Relaxed structures from a DFT study of interstitial W in AlAs (F-43m)

They can include metastable forms and reference structures, such as a clean host or a free molecule. Learned potentials proposed many of the starting structures, and made any amorphous part.

A periodic cell (Al64As64W, charge +3, net moment 3 μB), relaxed in r2SCAN:
129
Lattice="-11.3574 0 11.3574 0 11.3574 11.3574 -11.3574 11.3574 0" pbc="T T T"
Al -0.02 0.019 0.02
Al -2.819 2.817 0.021
Al -5.644 5.644 0.009
Al -8.552 8.553 0.007
Al -2.819 0.018 2.819
Al -5.663 2.842 2.844
Al -0.021 2.817 2.819
Al -8.512 5.684 2.848
Al -2.844 5.66 2.844
Al -11.354 8.531 2.844
Al -5.684 8.512 2.848
Al -8.534 11.352 2.844
As -4.268 4.266 4.268
As -7.098 7.1 4.26
As -9.93 9.928 4.267
As -12.777 12.777 4.264
Al -5.645 0.008 5.644
Al -0.008 5.645 5.643
Al -14.191 8.553 5.645
Al -8.554 14.191 5.643
Al -8.514 2.849 5.683
Al -2.843 2.842 5.664
Al -11.35 5.685 5.685
Al -5.685 5.684 5.685
Al -8.512 8.511 5.685
Al -2.848 8.513 5.683
Al -5.685 11.35 5.685
Al -11.353 11.352 5.663
As -7.099 4.261 7.098
As -9.937 7.1 7.099
As -4.26 7.1 7.097
As -12.778 9.931 7.098
As -7.099 9.937 7.098
As -15.625 12.777 7.099
As -9.93 12.779 7.096
As -12.776 15.625 7.097
Al -11.354 2.842 8.533
Al -5.684 2.849 8.513
Al -8.512 5.684 8.512
Al -2.848 5.684 8.512
Al -11.349 8.512 8.513
Al -5.685 8.511 8.512
Al -8.512 11.35 8.512
Al -14.166 11.388 8.492
Al -2.844 11.352 8.534
Al -11.387 14.167 8.49
Al -8.553 0.008 8.552
Al -14.189 5.644 8.553
Al -16.908 8.648 8.646
Al -0.007 8.554 8.552
Al -5.643 14.19 8.554
Al -8.645 16.91 8.645
As -9.929 4.267 9.929
As -12.778 7.098 9.932
As -7.1 7.1 9.937
As -9.931 9.933 9.93
As -4.267 9.928 9.93
As -18.456 12.777 9.93
As -12.777 12.78 9.947
As -7.097 12.779 9.93
As -15.623 15.626 9.931
As -12.775 18.458 9.928
As -15.538 10.014 10.017
As -10.012 15.54 10.013
Al -5.685 5.684 11.349
Al -8.514 8.513 11.348
Al -11.346 11.348 11.345
Al -14.208 14.21 11.346
Al -8.533 2.842 11.353
Al -11.353 5.66 11.353
Al -14.165 8.491 11.39
Al -2.843 8.531 11.354
Al -17.062 11.388 11.389
Al -5.662 11.352 11.353
Al -8.49 14.166 11.387
Al -11.386 17.063 11.386
As -12.777 4.264 12.777
As -15.623 7.099 12.777
As -9.932 7.099 12.777
As -18.456 9.931 12.777
As -7.099 9.931 12.777
As -12.778 9.952 12.777
As -21.29 12.777 12.777
As -15.607 12.78 12.777
As -9.949 12.78 12.776
As -4.264 12.777 12.777
As -18.457 15.625 12.778
As -12.778 15.61 12.777
As -7.098 15.625 12.776
As -15.626 18.458 12.779
As -9.929 18.458 12.775
As -12.777 21.289 12.777
Al -8.554 5.644 14.189
Al -11.39 8.492 14.164
Al -5.645 8.554 14.189
Al -14.21 11.348 14.209
Al -8.493 11.389 14.165
Al -17.065 14.167 14.167
Al -11.347 14.21 14.207
Al -14.169 17.063 14.168
As -10.018 10.016 15.536
As -15.542 15.54 15.542
As -12.777 7.099 15.622
As -15.625 9.933 15.624
As -18.458 12.779 15.625
As -12.779 12.781 15.606
As -7.1 12.777 15.623
As -21.313 15.602 15.598
As -9.932 15.626 15.623
As -12.78 18.458 15.626
As -15.602 21.313 15.601
As -18.454 18.455 15.667
Al -8.648 8.648 16.906
Al -16.91 16.91 16.909
Al -11.389 11.389 17.061
Al -14.168 14.167 17.064
As -12.777 9.931 18.455
As -15.625 12.778 18.457
As -9.931 12.777 18.455
As -12.779 15.625 18.457
As -18.456 15.667 18.456
As -21.245 18.455 18.458
W -18.457 18.458 18.455
As -15.668 18.454 18.454
As -18.456 21.245 18.456
As -18.458 18.454 21.244
As -12.777 12.777 21.29
As -15.6 15.601 21.313
As -21.311 21.313 21.31

A periodic cell (Al27As27W, charge +3, net moment 3 μB), relaxed in HSE06:
55
Lattice="-8.5181 0 8.5181 0 8.5181 8.5181 -8.5181 8.5181 0" pbc="T T T"
Al -2.809 2.804 0.008
Al -5.712 5.707 0.007
Al -8.514 5.707 2.809
Al -11.326 8.52 2.812
Al -5.712 8.51 2.809
Al -8.522 11.322 2.813
Al -5.669 2.848 2.852
Al -2.849 5.667 2.852
As -4.259 4.261 4.261
As -7.09 7.089 4.262
As -9.947 9.947 4.264
Al -8.518 8.516 5.626
Al -5.709 0.002 5.712
Al -8.514 2.804 5.711
Al -2.849 2.848 5.671
Al -5.669 5.667 5.671
Al -2.806 8.51 5.714
Al -8.522 14.225 5.714
Al -11.228 5.809 5.811
Al -5.806 11.227 5.809
As -7.089 4.259 7.091
As -4.26 7.088 7.092
As -12.774 9.947 7.09
As -9.946 12.775 7.092
As -9.859 7.171 7.181
As -7.167 9.863 7.171
Al -8.518 5.612 8.52
Al -11.414 8.516 8.52
Al -5.62 8.516 8.52
Al -14.226 11.322 8.515
Al -8.518 11.405 8.52
Al -11.324 14.225 8.516
Al -8.518 17.031 8.521
As -12.777 7.089 9.949
As -7.179 7.175 9.857
As -15.625 9.929 9.931
As -9.868 9.863 9.87
As -7.091 12.775 9.948
As -9.931 15.624 9.933
As -9.946 4.259 9.95
As -4.262 9.947 9.951
As -12.769 12.771 9.989
Al -5.81 5.811 11.228
Al -11.23 11.226 11.232
Al -8.518 8.516 11.416
As -9.946 7.089 12.778
As -7.089 9.946 12.777
As -12.777 9.987 12.779
As -15.566 12.772 12.788
W -12.778 12.781 12.779
As -9.989 12.773 12.772
As -12.776 15.57 12.781
As -9.929 9.93 15.628
As -12.784 12.773 15.569
As -15.624 15.624 15.626

A periodic cell (Al27As27W, charge +2, net moment 2 μB), relaxed in HSE06:
55
Lattice="-8.5181 0 8.5181 0 8.5181 8.5181 -8.5181 8.5181 0" pbc="T T T"
Al -0.017 2.797 2.812
Al -2.86 5.657 2.834
Al -5.713 8.513 2.81
As -4.271 4.247 4.25
As -7.106 7.078 4.245
As -9.953 9.93 4.258
Al -8.529 8.496 5.633
Al -2.857 2.832 5.665
Al -5.686 5.657 5.662
Al -0.017 5.685 5.697
Al -2.834 8.512 5.685
Al -11.272 5.815 5.76
Al -5.841 11.232 5.766
As -7.104 4.237 7.076
As -4.264 7.076 7.078
As -12.784 9.931 7.085
As -9.952 12.76 7.088
As -9.871 7.128 7.168
As -7.158 9.84 7.165
Al -5.708 2.799 8.508
Al -8.512 5.602 8.526
Al -11.409 8.495 8.507
Al -5.636 8.48 8.528
Al -0.013 8.504 8.508
Al -2.839 11.323 8.495
Al -8.525 11.373 8.51
Al -11.342 14.201 8.509
Al -5.715 14.203 8.494
As -9.963 4.237 9.934
As -12.795 7.079 9.933
As -7.138 7.104 9.897
As -9.871 9.837 9.873
As -15.638 9.923 9.92
As -4.269 9.938 9.934
As -7.106 12.768 9.932
As -9.947 15.616 9.92
As -12.762 12.744 9.952
Al -11.258 11.225 11.205
Al -5.752 5.748 11.3
Al -2.822 8.514 11.327
Al -8.543 14.203 11.325
Al -8.509 8.479 11.398
Al -5.685 11.352 11.353
As -9.961 7.078 12.77
As -7.106 9.937 12.767
As -12.788 9.988 12.765
As -15.619 12.748 12.79
W -12.791 12.775 12.768
As -10.013 12.754 12.755
As -12.77 15.612 12.785
Al -5.714 8.514 14.213
Al -8.543 11.321 14.199
As -12.801 12.756 15.54
As -9.945 9.919 15.612
As -15.638 15.616 15.608

A periodic cell (Al27As27W, charge +1, net moment 1 μB), relaxed in HSE06:
55
Lattice="-8.5181 0 8.5181 0 8.5181 8.5181 -8.5181 8.5181 0" pbc="T T T"
Al -2.858 5.665 2.836
Al -8.524 11.333 2.83
As -7.099 7.083 4.235
As -4.27 4.244 4.25
As -9.952 9.927 4.252
Al -8.544 8.474 5.634
Al -2.852 2.826 5.669
Al -11.311 5.723 5.718
Al -5.683 5.665 5.664
Al -8.522 14.192 5.701
Al -5.826 11.282 5.8
As -7.097 4.239 7.079
As -9.919 7.086 7.123
As -4.252 7.081 7.08
As -7.16 9.828 7.146
As -12.79 9.928 7.085
As -9.945 12.755 7.093
Al -8.527 5.614 8.511
Al -11.409 8.475 8.495
Al -5.646 8.475 8.527
Al -14.209 11.335 8.516
Al -8.529 11.343 8.511
Al -2.848 11.337 8.502
Al -11.335 14.191 8.518
Al -5.723 14.194 8.5
As -9.96 4.239 9.941
As -12.807 7.082 9.939
As -7.137 7.088 9.899
As -9.898 9.829 9.879
As -15.633 9.938 9.924
As -4.266 9.929 9.935
As -12.756 12.755 9.943
As -7.113 12.757 9.925
As -9.939 15.625 9.92
Al -11.232 11.285 11.221
Al -5.745 5.719 11.301
Al -14.216 8.539 11.343
Al -5.688 11.345 11.35
Al -8.535 14.195 11.317
Al -11.352 17.018 11.338
Al -8.513 8.475 11.389
As -9.957 12.758 12.736
As -9.959 7.081 12.783
As -7.104 9.928 12.769
As -12.79 10.02 12.768
As -15.618 12.754 12.799
W -12.789 12.773 12.767
As -12.788 15.61 12.768
Al -11.362 8.538 14.192
Al -5.703 8.5 14.201
Al -8.533 11.335 14.19
As -9.946 9.94 15.609
As -12.823 12.757 15.591
As -15.638 15.625 15.615
Al -8.53 8.522 17.026

A periodic cell (Al27As27W), relaxed in HSE06:
55
Lattice="-8.5181 0 8.5181 0 8.5181 8.5181 -8.5181 8.5181 0" pbc="T T T"
Al -2.842 5.677 2.843
Al -8.499 11.352 2.852
As -7.097 7.093 4.247
As -4.259 4.256 4.262
As -9.94 9.939 4.258
Al -11.309 5.733 5.732
Al -5.677 5.678 5.679
Al -8.52 8.505 5.657
Al -5.74 11.292 5.744
Al -11.355 11.355 5.684
Al -8.499 14.196 5.697
As -7.09 4.243 7.092
As -9.908 7.113 7.131
As -4.244 7.091 7.097
As -12.781 9.939 7.097
As -7.125 9.893 7.132
As -9.935 12.78 7.102
Al -8.521 0.014 8.518
Al -8.516 5.638 8.522
Al -11.383 8.505 8.519
Al -5.65 8.504 8.525
Al -14.187 11.352 8.538
Al -8.517 11.367 8.521
Al -11.34 14.197 8.537
Al -5.696 14.2 8.503
As -9.945 4.244 9.95
As -12.792 7.092 9.942
As -7.125 7.114 9.914
As -15.619 9.944 9.938
As -9.907 9.893 9.914
As -4.252 9.94 9.945
As -12.762 12.787 9.947
As -7.101 12.782 9.938
As -9.931 15.635 9.931
Al -5.724 5.73 11.312
Al -11.297 11.292 11.296
Al -8.537 14.2 11.343
Al -14.202 8.532 11.355
Al -8.513 8.505 11.389
Al -5.681 11.355 11.357
Al -11.352 17.02 11.359
As -9.94 7.091 12.794
As -12.781 9.949 12.775
As -7.094 9.94 12.786
As -15.606 12.787 12.794
W -12.779 12.792 12.778
As -9.951 12.792 12.761
As -12.776 15.616 12.78
Al -11.356 8.532 14.199
Al -8.537 11.356 14.188
Al -14.198 17.019 14.203
As -9.941 9.946 15.616
As -12.795 12.791 15.61
As -15.626 15.635 15.626
Al -11.366 11.355 17.022

A periodic cell (Al27As27W, charge -2), relaxed in HSE06:
55
Lattice="-8.5181 0 8.5181 0 8.5181 8.5181 -8.5181 8.5181 0" pbc="T T T"
Al -2.846 5.684 2.843
Al -2.862 0.02 2.862
Al -5.666 2.833 2.852
Al -5.642 8.474 2.873
As -9.928 9.964 4.243
As -4.258 4.278 4.261
As -7.119 7.084 4.26
Al -2.882 8.476 5.644
Al -5.652 0.019 5.664
Al -2.851 2.834 5.672
Al -11.32 5.746 5.728
Al -5.671 5.684 5.68
Al -8.527 8.514 5.653
Al -5.697 11.255 5.748
As -7.091 4.221 7.094
As -9.895 7.116 7.13
As -4.261 7.096 7.116
As -12.789 9.961 7.105
As -9.939 12.796 7.09
As -7.143 9.893 7.15
Al -8.522 0.012 8.518
Al -8.517 5.607 8.522
Al -11.385 8.515 8.506
Al -5.646 8.512 8.538
Al -8.516 11.374 8.523
Al -11.355 14.205 8.543
Al -14.179 11.347 8.565
As -9.943 4.222 9.947
As -12.773 7.096 9.922
As -7.136 7.113 9.915
As -9.889 9.893 9.895
As -4.243 9.962 9.934
As -12.752 12.787 9.94
As -9.949 15.655 9.939
As -15.593 9.908 9.964
As -7.095 12.798 9.952
Al -5.715 5.739 11.317
Al -11.339 11.255 11.292
Al -8.505 8.512 11.392
Al -16.98 11.354 11.372
Al -8.559 14.204 11.352
As -9.965 12.78 12.735
As -9.918 7.084 12.782
As -12.783 9.926 12.774
As -7.108 9.963 12.802
As -15.591 12.771 12.821
W -12.778 12.796 12.779
As -12.776 15.644 12.78
Al -8.575 11.36 14.187
Al -16.995 14.2 14.206
As -9.967 9.912 15.589
As -12.805 12.794 15.617
As -15.61 15.655 15.616
Al -11.374 11.353 16.993
Al -14.201 14.209 17.016

A periodic cell (Al27As27W, charge -1, net moment 1 μB), relaxed in HSE06:
55
Lattice="-8.5181 0 8.5181 0 8.5181 8.5181 -8.5181 8.5181 0" pbc="T T T"
Al -5.673 2.837 2.846
Al -2.843 5.68 2.842
Al -11.366 8.517 2.852
Al -5.663 8.509 2.855
As -7.105 7.085 4.247
As -9.935 9.951 4.25
As -4.258 4.269 4.261
Al -8.52 8.507 5.65
Al -2.844 2.837 5.677
Al -11.313 5.742 5.731
Al -5.675 5.679 5.679
Al -14.184 8.518 5.676
Al -2.861 8.509 5.663
Al -5.72 11.269 5.748
As -7.091 4.23 7.093
As -9.898 7.12 7.133
As -4.247 7.09 7.103
As -12.784 9.95 7.101
As -7.139 9.889 7.146
As -9.939 12.792 7.095
Al -8.521 0.017 8.516
Al -8.517 5.622 8.523
Al -11.389 8.506 8.516
Al -5.643 8.506 8.529
Al -8.516 11.376 8.523
Al -11.348 14.2 8.544
Al -14.181 11.349 8.552
As -9.944 4.229 9.949
As -12.789 7.091 9.937
As -7.132 7.119 9.912
As -9.893 9.889 9.899
As -4.247 9.95 9.942
As -12.758 12.785 9.947
As -7.096 12.796 9.948
As -9.939 15.647 9.933
As -15.607 9.929 9.951
Al -5.721 5.738 11.313
Al -11.316 11.269 11.292
Al -8.552 14.201 11.349
Al -8.512 8.505 11.394
Al -16.997 11.354 11.374
As -9.961 12.784 12.749
As -9.933 7.085 12.794
As -12.781 9.941 12.775
As -7.1 9.95 12.794
As -15.594 12.779 12.808
W -12.778 12.796 12.777
As -12.777 15.63 12.781
Al -8.556 11.358 14.185
Al -17.004 14.196 14.21
As -9.954 9.932 15.602
As -12.8 12.792 15.609
As -15.619 15.645 15.621
Al -11.374 11.354 17.006
Al -14.207 14.204 17.015

A periodic cell (Al27As27W, charge +3, net moment 3 μB), relaxed in DD-RSH-CAM:
55
Lattice="-8.5181 0 8.5181 0 8.5181 8.5181 -8.5181 8.5181 0" pbc="T T T"
Al -2.81 2.804 0.008
Al -5.711 5.707 0.006
Al -8.515 5.707 2.81
Al -11.327 8.519 2.812
Al -5.711 8.511 2.81
Al -8.521 11.322 2.813
Al -5.669 2.848 2.852
Al -2.849 5.667 2.852
As -4.259 4.261 4.261
As -7.09 7.089 4.262
As -9.947 9.947 4.264
Al -8.518 8.516 5.626
Al -8.514 2.804 5.71
Al -2.849 2.848 5.671
Al -5.669 5.667 5.671
Al -14.227 8.519 5.711
Al -2.807 8.51 5.713
Al -8.521 14.224 5.714
Al -11.226 5.811 5.813
Al -5.807 11.225 5.81
As -7.089 4.259 7.091
As -4.26 7.088 7.092
As -12.774 9.947 7.09
As -9.946 12.775 7.092
As -9.857 7.173 7.183
As -7.168 9.862 7.173
Al -8.518 5.611 8.52
Al -11.414 8.516 8.521
Al -5.62 8.516 8.52
Al -14.226 11.322 8.516
Al -8.518 11.405 8.52
Al -11.325 14.224 8.517
Al -8.518 17.03 8.521
As -12.777 7.089 9.949
As -7.182 7.177 9.855
As -15.625 9.93 9.931
As -9.867 9.861 9.869
As -7.091 12.775 9.948
As -9.931 15.624 9.933
As -9.947 4.259 9.95
As -4.262 9.947 9.951
As -12.769 12.771 9.989
Al -5.812 5.812 11.226
Al -11.229 11.225 11.231
Al -8.518 8.516 11.417
As -9.946 7.089 12.778
As -7.089 9.947 12.777
As -12.777 9.987 12.78
As -15.566 12.772 12.788
W -12.778 12.781 12.778
As -9.988 12.773 12.773
As -12.776 15.57 12.781
As -9.929 9.93 15.628
As -12.784 12.772 15.569
As -15.624 15.624 15.626

A periodic cell (Al27As27W, charge +2, net moment 2 μB), relaxed in DD-RSH-CAM:
55
Lattice="-8.5181 0 8.5181 0 8.5181 8.5181 -8.5181 8.5181 0" pbc="T T T"
Al -0.017 2.797 2.813
Al -2.86 5.657 2.834
Al -5.712 8.513 2.81
As -4.271 4.247 4.25
As -7.106 7.078 4.245
As -9.953 9.93 4.258
Al -8.529 8.496 5.633
Al -2.857 2.832 5.665
Al -5.686 5.657 5.662
Al -0.016 5.685 5.696
Al -2.835 8.513 5.684
Al -11.269 5.815 5.763
Al -5.841 11.232 5.767
As -7.105 4.237 7.076
As -4.265 7.076 7.077
As -12.784 9.932 7.085
As -9.952 12.759 7.088
As -9.869 7.131 7.17
As -7.158 9.839 7.166
Al -5.708 2.799 8.508
Al -8.512 5.601 8.526
Al -11.409 8.495 8.508
Al -5.635 8.48 8.528
Al -0.013 8.504 8.508
Al -2.839 11.323 8.494
Al -8.525 11.373 8.51
Al -11.342 14.201 8.509
Al -5.715 14.202 8.494
As -9.964 4.238 9.934
As -12.795 7.079 9.933
As -7.138 7.105 9.896
As -9.87 9.836 9.873
As -15.638 9.923 9.92
As -4.269 9.938 9.934
As -7.106 12.768 9.932
As -9.947 15.616 9.92
As -12.762 12.744 9.95
Al -11.258 11.225 11.203
Al -5.753 5.746 11.298
Al -2.823 8.513 11.328
Al -8.543 14.202 11.325
Al -8.509 8.478 11.399
Al -5.685 11.352 11.353
As -9.962 7.078 12.77
As -7.106 9.937 12.767
As -12.788 9.989 12.765
As -15.619 12.748 12.79
W -12.791 12.775 12.767
As -10.015 12.755 12.755
As -12.77 15.609 12.786
Al -5.713 8.513 14.213
Al -8.544 11.322 14.198
As -12.801 12.756 15.54
As -9.945 9.919 15.611
As -15.638 15.616 15.608

A periodic cell (Al27As27W, charge +1, net moment 1 μB), relaxed in DD-RSH-CAM:
55
Lattice="-8.5181 0 8.5181 0 8.5181 8.5181 -8.5181 8.5181 0" pbc="T T T"
Al -2.858 5.665 2.836
Al -8.523 11.334 2.83
As -7.099 7.083 4.235
As -4.27 4.245 4.25
As -9.952 9.928 4.252
Al -8.544 8.474 5.633
Al -2.852 2.826 5.669
Al -11.311 5.722 5.719
Al -5.683 5.665 5.664
Al -8.522 14.191 5.7
Al -5.825 11.28 5.8
As -7.097 4.239 7.079
As -9.919 7.086 7.123
As -4.252 7.081 7.08
As -7.16 9.827 7.146
As -12.79 9.929 7.085
As -9.945 12.755 7.093
Al -8.528 5.613 8.511
Al -11.41 8.475 8.495
Al -5.646 8.475 8.527
Al -14.209 11.336 8.517
Al -8.529 11.342 8.511
Al -2.848 11.338 8.502
Al -11.336 14.191 8.518
Al -5.723 14.193 8.499
As -9.96 4.239 9.941
As -12.807 7.082 9.939
As -7.138 7.089 9.899
As -9.897 9.828 9.878
As -15.633 9.938 9.924
As -4.266 9.93 9.935
As -12.756 12.755 9.944
As -7.113 12.757 9.925
As -9.94 15.625 9.92
Al -11.233 11.283 11.221
Al -5.744 5.72 11.3
Al -14.216 8.539 11.344
Al -5.688 11.345 11.35
Al -8.536 14.194 11.318
Al -11.353 17.018 11.338
Al -8.512 8.475 11.389
As -9.96 12.758 12.737
As -9.959 7.081 12.784
As -7.104 9.929 12.769
As -12.79 10.02 12.768
As -15.615 12.754 12.799
W -12.789 12.774 12.767
As -12.788 15.609 12.768
Al -11.362 8.538 14.192
Al -5.703 8.5 14.2
Al -8.533 11.336 14.189
As -9.946 9.94 15.609
As -12.822 12.757 15.59
As -15.638 15.625 15.614
Al -8.53 8.522 17.026

A periodic cell (Al27As27W), relaxed in DD-RSH-CAM:
55
Lattice="-8.5181 0 8.5181 0 8.5181 8.5181 -8.5181 8.5181 0" pbc="T T T"
Al -2.841 5.677 2.843
Al -8.498 11.352 2.853
As -7.097 7.093 4.247
As -4.259 4.256 4.262
As -9.94 9.939 4.258
Al -11.309 5.733 5.733
Al -5.678 5.678 5.679
Al -8.52 8.505 5.657
Al -5.74 11.291 5.744
Al -11.355 11.355 5.684
Al -8.498 14.196 5.696
As -7.09 4.243 7.092
As -9.907 7.114 7.132
As -4.244 7.091 7.097
As -12.782 9.939 7.097
As -7.125 9.893 7.132
As -9.935 12.78 7.102
Al -8.521 0.014 8.518
Al -8.516 5.637 8.522
Al -11.383 8.505 8.519
Al -5.649 8.504 8.525
Al -14.187 11.352 8.538
Al -8.517 11.367 8.521
Al -11.341 14.196 8.537
As -9.945 4.244 9.95
As -12.792 7.093 9.942
As -7.125 7.115 9.913
As -15.618 9.944 9.938
As -9.907 9.893 9.914
As -4.252 9.94 9.945
As -12.762 12.787 9.95
As -7.101 12.783 9.938
As -9.931 15.635 9.931
Al -5.725 5.73 11.312
Al -11.297 11.292 11.296
Al -8.537 14.199 11.344
Al -14.202 8.532 11.355
Al -8.513 8.505 11.389
Al -5.681 11.355 11.357
Al -11.353 17.019 11.36
As -9.94 7.091 12.794
As -7.094 9.94 12.787
As -12.781 9.951 12.775
As -15.603 12.787 12.794
W -12.779 12.793 12.778
As -9.953 12.791 12.761
As -12.776 15.613 12.78
Al -11.356 8.532 14.199
Al -8.538 11.356 14.187
Al -14.197 17.018 14.203
As -9.941 9.946 15.616
As -12.795 12.79 15.608
As -15.626 15.635 15.626
Al -11.367 11.355 17.021
Al -14.214 14.2 17.021

A periodic cell (Al27As27W, charge -2), relaxed in DD-RSH-CAM:
55
Lattice="-8.5181 0 8.5181 0 8.5181 8.5181 -8.5181 8.5181 0" pbc="T T T"
Al -2.844 5.68 2.839
Al -2.86 0.014 2.858
Al -5.667 2.838 2.852
Al -5.644 8.48 2.871
As -4.258 4.282 4.261
As -7.117 7.089 4.267
As -9.933 9.957 4.251
Al -2.879 8.481 5.647
Al -2.85 2.839 5.671
Al -11.32 5.742 5.727
Al -5.674 5.679 5.683
Al -14.172 8.531 5.669
Al -8.526 8.514 5.659
Al -5.697 11.259 5.749
As -7.098 4.227 7.102
As -9.902 7.114 7.123
As -4.267 7.099 7.113
As -7.137 9.898 7.146
As -12.778 9.957 7.1
As -9.937 12.793 7.095
Al -8.521 0.014 8.517
Al -8.517 5.621 8.522
Al -11.38 8.514 8.507
Al -5.651 8.511 8.537
Al -8.517 11.367 8.522
Al -11.359 14.205 8.538
Al -14.177 11.342 8.557
As -9.937 4.228 9.94
As -12.768 7.1 9.925
As -7.131 7.112 9.921
As -9.895 9.899 9.9
As -4.253 9.958 9.94
As -12.757 12.787 9.941
As -7.099 12.796 9.947
As -9.944 15.649 9.936
As -15.595 9.914 9.963
Al -5.716 5.736 11.316
Al -11.339 11.258 11.291
Al -8.507 8.511 11.386
Al -16.99 11.35 11.374
Al -8.553 14.203 11.355
As -9.965 12.778 12.739
As -9.921 7.089 12.775
As -12.782 9.936 12.775
As -7.103 9.956 12.793
As -15.591 12.771 12.817
W -12.778 12.798 12.778
As -12.777 15.638 12.78
Al -8.564 11.355 14.186
Al -17.002 14.199 14.204
As -9.965 9.919 15.59
As -12.8 12.793 15.616
As -15.614 15.648 15.62
Al -11.377 11.348 17.002
Al -14.196 14.209 17.021

A periodic cell (Al27As27W, charge -1, net moment 1 μB), relaxed in DD-RSH-CAM:
55
Lattice="-8.5181 0 8.5181 0 8.5181 8.5181 -8.5181 8.5181 0" pbc="T T T"
Al -5.676 2.839 2.844
Al -2.842 5.678 2.841
Al -11.365 8.516 2.849
Al -5.664 8.508 2.852
As -4.259 4.268 4.261
As -7.106 7.092 4.257
As -9.937 9.947 4.255
Al -2.842 2.838 5.679
Al -11.314 5.738 5.73
Al -5.676 5.678 5.681
Al -14.185 8.515 5.678
Al -8.522 8.508 5.659
Al -2.859 8.508 5.665
Al -5.717 11.272 5.747
As -7.094 4.235 7.097
As -9.904 7.113 7.128
As -4.256 7.096 7.104
As -12.779 9.948 7.099
As -7.131 9.896 7.139
As -9.935 12.787 7.1
Al -8.521 0.015 8.518
Al -8.516 5.629 8.522
Al -11.381 8.509 8.513
Al -5.651 8.507 8.531
Al -14.181 11.347 8.547
Al -8.517 11.365 8.522
Al -11.35 14.201 8.538
As -9.941 4.236 9.945
As -12.779 7.097 9.934
As -7.128 7.113 9.917
As -15.607 9.93 9.95
As -9.9 9.896 9.907
As -4.253 9.948 9.943
As -12.76 12.787 9.946
As -7.101 12.79 9.942
As -9.937 15.642 9.933
Al -5.72 5.734 11.314
Al -11.319 11.273 11.293
Al -8.545 14.202 11.35
Al -8.51 8.507 11.387
Al -17.003 11.351 11.373
As -9.96 12.785 12.749
As -9.931 7.091 12.785
As -12.782 9.944 12.775
As -7.098 9.948 12.789
As -15.596 12.778 12.806
W -12.779 12.796 12.778
As -12.776 15.626 12.78
Al -8.551 11.356 14.186
Al -17.009 14.198 14.208
As -9.953 9.934 15.603
As -12.797 12.793 15.611
As -15.621 15.642 15.623
Al -11.373 11.352 17.012
Al -14.205 14.205 17.021
